Relaxed structures: GaAlP2

The crystal structure of GaAlP2 was changed from P-4m2 to I-42d or R3m. The composition was held, and the atoms and the lattice relaxed within each structure's symmetry.

GaAlP2 (P-4m2), relaxed in mBEEF (VASP):
{"group": "P-4m2", "cell": {"a": 3.877, "c": 5.435}, "sites": [["Al", "1c", 0.5, 0.5, 0.5], ["Ga", "1a", 0, 0, 0], ["P", "2g", 0, 0.5, 0.2512]]}

GaAlP2 (I-42d), relaxed in PBEsol+D3(BJ) (GPAW):
{"group": "I-42d", "cell": {"a": 5.436, "c": 10.88}, "sites": [["Al", "4b", 0, 0, 0.5], ["Ga", "4a", 0, 0, 0], ["P", "8d", 0.2482, 0.75, 0.625]]}

GaAlP2 (I-42d), relaxed in MS2 (GPAW):
{"group": "I-42d", "cell": {"a": 5.482, "c": 10.974}, "sites": [["Al", "4b", 0, 0, 0.5], ["Ga", "4a", 0, 0, 0], ["P", "8d", 0.2473, 0.75, 0.625]]}

GaAlP2 (I-42d), relaxed in mBEEF (VASP):
{"group": "I-42d", "cell": {"a": 5.478, "c": 10.894}, "sites": [["Al", "4b", 0, 0, 0.5], ["Ga", "4a", 0, 0, 0], ["P", "8d", 0.249, 0.75, 0.625]]}

GaAlP2 (R3m), relaxed in r2SCAN (VASP):
{"group": "R3m", "cell": {"a": 3.862, "c": 18.918}, "sites": [["Al", "3a", 0, 0, 0.4996], ["Ga", "3a", 0, 0, 0.9999], ["P", "3a", 0, 0, 0.125], ["P", "3a", 0, 0, 0.6247]]}

GaAlP2 (R3m), relaxed in PBEsol+D3(BJ) (GPAW):
{"group": "R3m", "cell": {"a": 3.845, "c": 18.827}, "sites": [["Al", "3a", 0, 0, 0.5004], ["Ga", "3a", 0, 0, 0.0001], ["P", "3a", 0, 0, 0.3757], ["P", "3a", 0, 0, 0.8746]]}

GaAlP2 (R3m), relaxed in MS2 (GPAW):
{"group": "R3m", "cell": {"a": 3.879, "c": 18.986}, "sites": [["Al", "3a", 0, 0, 0.4995], ["Ga", "3a", 0, 0, 0], ["P", "3a", 0, 0, 0.1255], ["P", "3a", 0, 0, 0.6242]]}

GaAlP2 (R3m), relaxed in mBEEF (VASP):
{"group": "R3m", "cell": {"a": 3.861, "c": 18.974}, "sites": [["Al", "3a", 0, 0, 0.5006], ["Ga", "3a", 0, 0, 0.9993], ["P", "3a", 0, 0, 0.3758], ["P", "3a", 0, 0, 0.875]]}
